Relaxed structures: PbCdH4

In PbCdH4, every Cd atom was replaced by Cu or Zn. Each began in the structure of PbCdH4, and the atoms and the lattice relaxed within its symmetry.

PbCdH4 (P4/mmm), unstable to distortion according to a learned potential, relaxed in PBE (GPAW):
{"group": "P4/mmm", "cell": {"a": 3.756, "c": 5.369}, "sites": [["Cd", "1a", 0, 0, 0], ["H", "4i", 0, 0.5, 0.2324], ["Pb", "1d", 0.5, 0.5, 0.5]]}

PbCuH4 (P4/mmm), held on the lattice of PbCdH4, relaxed in PBE (GPAW):
{"group": "P4/mmm", "cell": {"a": 3.757, "c": 5.367}, "sites": [["Cu", "1a", 0, 0, 0], ["H", "4i", 0, 0.5, 0.0829], ["Pb", "1d", 0.5, 0.5, 0.5]]}
